Relaxed structures: Ge7SSe2Te4

One point defect at a time was put into Ge7SSe2Te4: Ge vacancy (site 4 of 7); Ge-on-Se antisite (3-fold site); Se-on-Te antisite (site 3 of 4). The perfect cell has 42 atoms. Its lattice was held, and the atoms relaxed.

A neutral Ge vacancy (site 4 of 7) in Ge7SSe2Te4 (Cm), 42-atom cell, relaxed in r2SCAN:
41
Lattice="3.8555 -6.1051 -0.0226 -3.8555 -6.1051 0.0226 3.81 0 -23.1414" pbc="T T T"
Ge 3.708 -8.157 -23.101
Ge 3.708 -4.054 -23.101
Ge 7.536 -6.105 -23.034
Te 2.693 -10.171 -21.385
Te 2.718 -6.105 -21.431
Te 2.693 -2.039 -21.385
Ge 4.813 -6.105 -19.589
Ge 0.938 -8.124 -19.546
Ge 0.938 -4.086 -19.546
Se 3.862 -8.14 -18.176
Se 3.862 -4.07 -18.176
Se 0.042 -6.105 -18.138
Ge 1.964 -10.204 -16.449
Ge 2.096 -6.105 -16.436
Ge 1.964 -2.007 -16.449
Te 1.006 -8.137 -14.873
Te 4.942 -6.105 -14.85
Te 1.006 -4.073 -14.873
Ge 3.101 -8.001 -13.092
Ge 3.101 -4.209 -13.092
Se 2.239 -6.105 -11.633
Se 2.359 -9.841 -11.513
Se 2.359 -2.369 -11.513
Ge 4.444 -6.105 -10.176
Ge 0.624 -8.494 -9.977
Ge 0.624 -3.716 -9.977
S 3.733 -7.898 -8.695
S 3.733 -4.312 -8.695
S -0.822 -6.105 -8.17
Ge 1.71 -10.385 -7.064
Ge 1.71 -1.825 -7.064
Ge 1.182 -6.105 -6.854
Te 4.401 -6.105 -5.36
Te 0.463 -8.176 -5.148
Te 0.463 -4.034 -5.148
Ge -1.144 -6.105 -3.567
Ge 2.585 -8.139 -3.378
Ge 2.585 -4.071 -3.378
Te -2.222 -8.131 -1.748
Te 1.599 -6.105 -1.658
Te -2.222 -4.079 -1.748

A neutral Ge vacancy (site 4 of 7) in Ge7SSe2Te4 (Cm), 42-atom cell, relaxed in PBEsol:
41
Lattice="3.6123 -6.0757 0.0463 -3.6123 -6.0757 -0.0463 3.1574 0 -22.9324" pbc="T T T"
Ge 3.172 -8.105 -22.912
Ge -0.44 -6.076 -22.916
Ge 3.172 -4.046 -22.912
Te 2.105 -10.121 -21.243
Te 2.119 -6.076 -21.237
Te 2.105 -2.03 -21.243
Ge 0.627 -8.052 -19.415
Ge 0.627 -4.099 -19.415
Ge 4.322 -6.076 -19.344
Se 3.242 -8.104 -17.976
Se -0.397 -6.076 -18.021
Se 3.242 -4.047 -17.976
Ge 1.689 -10.104 -16.304
Ge 1.87 -6.076 -16.251
Ge 1.689 -2.047 -16.304
Te 0.654 -8.084 -14.703
Te 4.292 -6.076 -14.665
Te 0.654 -4.067 -14.703
Ge 2.76 -8.028 -12.856
Ge 2.76 -4.124 -12.856
Se 1.8 -9.939 -11.39
Se 1.841 -6.076 -11.4
Se 1.8 -2.213 -11.39
Ge 0.288 -8.341 -9.874
Ge 0.288 -3.81 -9.874
Ge 3.932 -6.076 -9.85
S 3.057 -7.969 -8.442
S 3.057 -4.183 -8.442
S -0.832 -6.076 -8.321
Ge 1.438 -10.259 -6.999
Ge 1.189 -6.076 -6.962
Ge 1.438 -1.893 -6.999
Te 0.357 -8.131 -5.239
Te 3.957 -6.076 -5.224
Te 0.357 -4.02 -5.239
Ge -1.066 -6.076 -3.539
Ge 2.491 -8.104 -3.422
Ge 2.491 -4.047 -3.422
Te -2.148 -8.089 -1.807
Te -2.148 -4.062 -1.807
Te 1.45 -6.076 -1.727

A neutral Ge-on-Se antisite (3-fold site) in Ge7SSe2Te4 (Cm), 42-atom cell, relaxed in r2SCAN:
42
Lattice="3.8555 -6.1051 -0.0226 -3.8555 -6.1051 0.0226 3.81 0 -23.1414" pbc="T T T"
Ge 3.746 -8.14 -23.071
Ge 7.581 -6.105 -23.114
Ge 3.746 -4.07 -23.071
Te 2.75 -10.175 -21.435
Te 2.759 -6.105 -21.428
Te 2.75 -2.035 -21.435
Ge 1.016 -8.133 -19.564
Ge 4.876 -6.105 -19.586
Ge 1.016 -4.078 -19.564
Se 3.962 -8.142 -18.163
Se 3.962 -4.068 -18.163
Se 0.138 -6.105 -18.127
Ge 2.072 -10.193 -16.451
Ge 2.072 -2.017 -16.451
Ge 2.127 -6.105 -16.413
Te 1.101 -8.158 -14.825
Te 4.909 -6.105 -14.831
Te 1.101 -4.052 -14.825
Ge 3.093 -8.126 -12.929
Ge -0.669 -6.105 -12.926
Ge 3.093 -4.084 -12.929
Ge 1.992 -6.105 -11.693
Se 2.301 -10.277 -11.519
Se 2.301 -1.933 -11.519
Ge 0.574 -7.861 -10.047
Ge 0.574 -4.349 -10.047
Ge 3.768 -6.105 -9.862
S -0.272 -6.105 -8.596
S 3.389 -7.917 -8.496
S 3.389 -4.293 -8.496
Ge 1.429 -10.237 -6.972
Ge 1.608 -6.105 -6.957
Ge 1.429 -1.973 -6.972
Te 0.515 -8.179 -5.333
Te 4.405 -6.105 -5.264
Te 0.515 -4.031 -5.333
Ge 2.632 -8.171 -3.481
Ge 2.632 -4.039 -3.481
Ge -1.168 -6.105 -3.387
Te -2.195 -8.131 -1.778
Te 1.656 -6.105 -1.831
Te -2.195 -4.08 -1.778

A neutral Ge-on-Se antisite (3-fold site) in Ge7SSe2Te4 (Cm), 42-atom cell, relaxed in PBEsol:
42
Lattice="3.6123 -6.0757 0.0463 -3.6123 -6.0757 -0.0463 3.1574 0 -22.9324" pbc="T T T"
Ge -0.429 -6.076 -22.952
Ge 3.187 -8.094 -22.918
Ge 3.187 -4.057 -22.918
Te 2.134 -10.126 -21.238
Te 2.146 -6.076 -21.232
Te 2.134 -2.025 -21.238
Ge 0.655 -8.089 -19.432
Ge 4.286 -6.076 -19.38
Ge 0.655 -4.062 -19.432
Se -0.328 -6.076 -17.994
Se 3.277 -8.107 -17.946
Se 3.277 -4.045 -17.946
Ge 1.702 -10.142 -16.335
Ge 1.755 -6.076 -16.273
Ge 1.702 -2.01 -16.335
Te 0.694 -8.112 -14.673
Te 0.694 -4.039 -14.673
Te 4.272 -6.076 -14.643
Ge 2.717 -8.069 -12.777
Ge -0.782 -6.076 -12.814
Ge 2.717 -4.083 -12.777
Ge 1.669 -6.076 -11.46
Se 1.831 -10.15 -11.375
Se 1.831 -2.001 -11.375
Ge 0.332 -7.906 -9.906
Ge 0.332 -4.246 -9.906
Ge 3.619 -6.076 -9.792
S -0.569 -6.076 -8.494
S 2.924 -7.946 -8.369
S 2.924 -4.205 -8.369
Ge 1.297 -10.152 -6.983
Ge 1.462 -6.076 -7.004
Ge 1.297 -1.999 -6.983
Te 0.361 -8.124 -5.287
Te 0.361 -4.028 -5.287
Te 3.994 -6.076 -5.192
Ge 2.51 -8.138 -3.469
Ge -1.057 -6.076 -3.473
Ge 2.51 -4.013 -3.469
Te -2.136 -8.089 -1.807
Te 1.489 -6.076 -1.775
Te -2.136 -4.063 -1.807

A neutral Se-on-Te antisite (site 3 of 4) in Ge7SSe2Te4 (Cm), 42-atom cell, relaxed in r2SCAN:
42
Lattice="3.8555 -6.1051 -0.0226 -3.8555 -6.1051 0.0226 3.81 0 -23.1414" pbc="T T T"
Ge 3.711 -8.136 -23.137
Ge 7.533 -6.105 -23.121
Ge 3.711 -4.075 -23.137
Te 2.707 -10.172 -21.462
Te 2.719 -6.105 -21.482
Te 2.707 -2.038 -21.462
Ge 0.967 -8.139 -19.599
Ge 4.83 -6.105 -19.638
Ge 0.967 -4.071 -19.599
Se 3.93 -8.142 -18.184
Se 0.071 -6.105 -18.152
Se 3.93 -4.068 -18.184
Ge 2.055 -10.176 -16.478
Ge 2.057 -6.105 -16.47
Ge 2.055 -2.035 -16.478
Te 1.088 -8.141 -14.811
Te 4.946 -6.105 -14.838
Te 1.088 -4.07 -14.811
Ge 3.193 -8.14 -12.961
Ge 3.193 -4.071 -12.961
Ge -0.659 -6.105 -12.937
Se 2.312 -10.168 -11.512
Se 2.283 -6.105 -11.516
Se 2.312 -2.043 -11.512
Ge 0.432 -8.171 -9.809
Ge 4.249 -6.105 -9.838
Ge 0.432 -4.039 -9.809
S 3.44 -8.103 -8.511
S -0.338 -6.105 -8.508
S 3.44 -4.107 -8.511
Ge 1.466 -10.267 -6.894
Ge 1.507 -6.105 -6.941
Ge 1.466 -1.943 -6.894
Se 4.488 -6.105 -5.377
Te 0.511 -8.175 -5.292
Te 0.511 -4.035 -5.292
Ge -1.269 -6.105 -3.588
Ge 2.632 -8.139 -3.463
Ge 2.632 -4.072 -3.463
Te -2.213 -8.137 -1.851
Te -2.213 -4.073 -1.851
Te 1.599 -6.105 -1.81

A neutral Se-on-Te antisite (site 3 of 4) in Ge7SSe2Te4 (Cm), 42-atom cell, relaxed in PBEsol:
42
Lattice="3.6123 -6.0757 0.0463 -3.6123 -6.0757 -0.0463 3.1574 0 -22.9324" pbc="T T T"
Te 2.106 -10.128 -21.268
Te 2.106 -6.076 -21.272
Te 2.106 -2.023 -21.268
Ge 0.631 -8.095 -19.459
Ge 0.631 -4.056 -19.459
Ge 4.237 -6.076 -19.421
Se 3.255 -8.103 -17.973
Se -0.354 -6.076 -18.019
Se 3.255 -4.048 -17.973
Ge 1.713 -10.125 -16.362
Ge 1.719 -6.076 -16.362
Ge 1.713 -2.026 -16.362
Te 0.694 -8.101 -14.69
Te 0.694 -4.05 -14.69
Te 4.303 -6.076 -14.644
Ge -0.804 -6.076 -12.869
Ge 2.816 -8.107 -12.826
Ge 2.816 -4.044 -12.826
Se 1.847 -10.126 -11.372
Se 1.834 -6.076 -11.379
Se 1.847 -2.025 -11.372
Ge 0.267 -8.121 -9.74
Ge 3.839 -6.076 -9.715
Ge 0.267 -4.03 -9.74
S 2.964 -8.084 -8.378
S -0.572 -6.076 -8.423
S 2.964 -4.068 -8.378
Ge 1.315 -10.227 -6.863
Ge 1.391 -6.076 -6.929
Ge 1.315 -1.924 -6.863
Te 0.362 -8.119 -5.261
Te 0.362 -4.032 -5.261
Se 4.027 -6.076 -5.247
Ge -1.18 -6.076 -3.595
Ge 2.513 -8.087 -3.446
Ge 2.513 -4.065 -3.446
Te -2.14 -8.112 -1.858
Te -2.14 -4.039 -1.858
Te 1.427 -6.076 -1.789
Ge 0.002 -8.102 -0.006
Ge 3.588 -6.076 0.048
Ge 0.002 -4.049 -0.006
